Relaxed structures: MnNiP2S6

Sheets with different numbers of (001) layers were taken from layered MnNiP2S6, stacked as in the bulk. Indices refer to the conventional cell of the ordered crystal (C2). Each sheet stands free in vacuum, and its atoms and in-plane lattice relaxed.

MnNiP2S6 (C2), spin-polarized, relaxed in rev-vdW-DF2 (VASP):
{"group": "C2", "cell": {"a": 5.892, "b": 10.202, "c": 6.653, "beta": 107.08}, "sites": [["Mn", "2a", 0, 0.3322, 0], ["Ni", "2a", 0, 0.6674, 0], ["P", "4c", 0.0576, 0.9999, 0.1726], ["S", "4c", 0.2368, 0.6652, 0.7517], ["S", "4c", 0.2395, 0.827, 0.2499], ["S", "4c", 0.2438, 0.508, 0.2476]]}

A sheet of MnNiP2S6 (C2), 1 layer, spin-polarized, relaxed in rev-vdW-DF2 (VASP):
10
Lattice="5.8896 -0.001 0 -2.9441 5.1009 0 0 0 16.1791" pbc="T T F"
S 0.921 1.764 6.504
S -1.877 3.421 6.504
S 0.957 5.016 6.505
P 0 0 6.994
Mn 2.945 1.7 8.09
Ni 0.001 3.4 8.09
P 0 0 9.185
S -0.921 1.765 9.675
S 1.878 3.42 9.675
S -0.956 5.016 9.675

A sheet of MnNiP2S6 (C2), 2 layers, spin-polarized, relaxed in rev-vdW-DF2 (VASP):
20
Lattice="5.8905 -0.001 0 -2.9446 5.1017 0 0 0 22.538" pbc="T T F"
S 0.922 1.761 6.496
S -1.878 3.419 6.495
S 0.959 5.015 6.493
P 2.946 5.098 6.987
Mn 2.946 1.692 8.079
Ni -0.003 3.4 8.076
P -0.001 0.002 9.181
S -0.927 1.767 9.659
S 1.875 3.417 9.658
S -0.956 5.016 9.67
S 5.836 0.076 12.88
S 3.036 1.729 12.868
S -0.025 3.328 12.879
P 1.967 3.408 13.357
Mn 1.975 0.011 14.459
Ni -0.978 1.712 14.462
P 1.971 3.409 15.551
S 3.994 0.071 16.045
S 0.904 1.729 16.042
S 3.959 3.325 16.043
